Monoclinic Sc2Nb2Fe2SiGe3 from first principles

This crystal was modelled from ScHfFeSi2 (C2/m) by replacing Hf by Nb, then replacing 75% of the Si by Ge in an ordered pattern.

Method
We optimised the atoms and lattice with plane-wave r2SCAN in our DFT code, keeping the symmetry. We then ran the hybrid HSE06 (our DFT code) and the hybrid HISS+SOC (our DFT code) on the result. For comparison we relaxed it with PBEsol (our DFT code).

Computing times, on virtual CPUs of a shared AMD EPYC server
Method | k-points | One run
r2SCAN (our DFT code) | 9×9×4 | 2.5 min on 1 CPU
r2SCAN (VASP) | 9×9×4 | not given
PBEsol (our DFT code) | 9×9×4 | 1.8 min on 1 CPU
v2-sregTM (VASP) | 9×9×4 | not given
r2SCAN+rVV10 (our DFT code) | 9×9×4 | 1.8 min on 1 CPU
HSE06 (our DFT code) | 9×9×4 | 1.9 min on 8 CPUs
HISS+SOC (our DFT code) | 9×9×4 | 16 min on 16 CPUs
One run is the wall time to compute the 10-atom cell from scratch, at fixed geometry with those k-points, plus any analysis of its bands, orbitals and charges, which differs between methods.

The properties listed below are for a state with no moment on Fe. HSE06 tends to make a metal's bands too wide and its moments too large, so a GGA is often nearer to measurement. HISS+SOC tends to make a metal's bands too wide and its moments too large, so a GGA is often nearer to measurement. HISS is a doubly range-separated hybrid on PBE, with exact exchange only at middle range. The density of states is a broadened average over interpolated bands, and can be 20% or more from the value at the Fermi level itself.

Structure
The crystal is monoclinic (Cm). Its primitive cell in fractional coordinates:
a, b, c = 5.327, 5.327, 9.423 Å; α, β, γ = 115.85°, 115.85°, 41.93°
Ge 0.3577 0.3577 0.4242
Ge 0.4793 0.4793 0.129
Ge 0.5189 0.5189 0.8683
Si 0.6477 0.6477 0.5774
Sc 0.1872 0.1872 0.1094
Sc 0.8107 0.8107 0.8881
Fe 0.2787 0.2787 0.6224
Fe 0.7141 0.7141 0.3808
Nb 0.0094 0.0094 0.3407
Nb 0.9963 0.9963 0.6598

Stability
At 0 K, the machine-learned potential MACE-MPA-0 finds no imaginary vibration in a supercell of 40 atoms. Its r2SCAN energy of mixing from ScNbFeSi2 and ScNbFeGe2 in the C2/m structure is −30 meV/atom.

Properties
Method | Formation energy (eV/atom) | Volume per atom (Å³) | Density of states within 0.4 eV of E_F (states/eV per atom)
r2SCAN | −0.501 | 15.80 | 0.66
HSE06 | n/a | n/a | 0.46
PBEsol | −0.645 | 15.52 | 0.72
HISS+SOC | n/a | n/a | 0.40

It has no band gap in r2SCAN, and the states at the Fermi level are mainly Fe d, Sc d and Nb d. It has none in HSE06 or HISS+SOC either.